Magnetic moments of BiCrMn6O12 (Cm)

The starting structure is that of BiMn7O12 (Cm), with the Mn on one of its sites replaced by Cr.

Method
VASP relaxed the atoms and the lattice in PBE+U, with PBE PAW potentials (O, Cr_pv, Mn_pv, Bi), a 520 eV cutoff, Gaussian smearing of 0.05 eV, U = 3.7 eV on Cr d, U = 3.9 eV on Mn d and 4×4×4 k-points along the computed cell's own vectors. r2SCAN was run once at that geometry, with no U, from the same starting spins. Its potential for Cr has the 3p shell in the core. The spins are collinear and spin–orbit coupling is left out, so no moment has an orbital part. An atom's moment is the part within a sphere round it, so the atoms' moments needn't add up to the cell's. In a test, such moments on V to Ni lay typically 0.2 to 0.4 μB from measured ordered moments. In a test, a search of spin orders like the one below ended with antiparallel spins for three in four known antiferromagnets, and with parallel ones for seven in eight ferromagnets.

Computing times, on virtual CPUs of a shared Intel Xeon server
Method | k-points | Work | Runs | Total CPU time
PBE+U (VASP) | 4×4×4 | 1 cell of 20 atoms, relaxed | 9 | 3.5 h
r2SCAN (VASP) | 4×4×4 | 1 cell of 20 atoms, fixed geometry | 1 | 77 min
A total includes any relaxation, mostly from another method's geometry, and further runs for band edges, spin states, other properties or references, whose cells and meshes can differ.

In a metal, r2SCAN tends to overstate moments. The PBE+U formation energy is against the pure elements, each relaxed by the same method but with no U on Cr or Mn. It includes the fitted corrections of Wang et al. (2021) that the Materials Project uses: −0.687 eV for each O, −1.999 eV for each Cr and −1.668 eV for each Mn. In a test on known compounds, such values lay typically 0.05 eV per atom from measured enthalpies, and over 0.18 in one case of ten. It doesn't show whether the crystal is stable against other compounds.

Structure
The crystal is monoclinic, Cm (No. 8), with a = 10.626 Å, b = 7.700 Å, c = 7.448 Å, β = 134.0°. These and the sites are of the conventional cell, and the computed one has 20 atoms.

Element | Site | Position | Spin moment in PBE+U (μB) | Spin moment in r2SCAN (μB)
O | 2a | 0.3137, 0, 0.4663 | −0.06 | 0.00
O | 2a | 0.3610, 0, 0.1340 | −0.11 | −0.06
O | 2a | 0.7106, 0, 0.5348 | −0.06 | −0.01
O | 2a | 0.6860, 0, 0.8618 | −0.07 | −0.01
O | 4b | 0.1701, 0.3111, 0.1800 | −0.06 | 0.01
O | 4b | 0.0122, 0.1702, 0.7119 | −0.07 | −0.01
O | 4b | 0.3203, 0.1962, 0.8083 | −0.06 | 0.00
O | 4b | 0.4881, 0.3251, 0.3042 | −0.06 | 0.01
Cr | 2a | 0.4876, 0, 0.0103 | 3.05 | 3.02
Mn | 2a | 0.5113, 0, 0.4986 | 4.00 | 3.88
Mn | 2a | 0.9974, 0, 0.5022 | 4.00 | 3.88
Mn | 4b | 0.2484, 0.2396, 0.4902 | 3.97 | 3.81
Mn | 4b | 0.2492, 0.2499, 0.0053 | 3.98 | 3.82
Bi | 2a | 0.9624, 0, 0.9506 | 0.06 | 0.06

Results
Net spin moment of the 20-atom cell: PBE+U gives 27.00 μB, r2SCAN gives 27.00 μB
Formation energy: PBE+U gives −1.943 eV/atom
Volume: PBE+U gives 10.96 Å³ per atom

In PBE+U the state given has parallel spins, and no gap or one of under 0.1 eV. Its spins started with sizes of 4 μB on Cr and 5 μB on Mn. The crystal was first relaxed from a start with parallel spins, and two other patterns of signs were then tried at that geometry. The first state is the one given. The nearest other had antiparallel spins that don't cancel, with a net moment of 5.00 μB for this cell, and lay 54 meV per atom of Cr or Mn above it. An order that wasn't tried may lie lower. The relaxation kept the symmetry of the atoms and their starting spins. Any distortions of under 0.02 Å were then averaged out.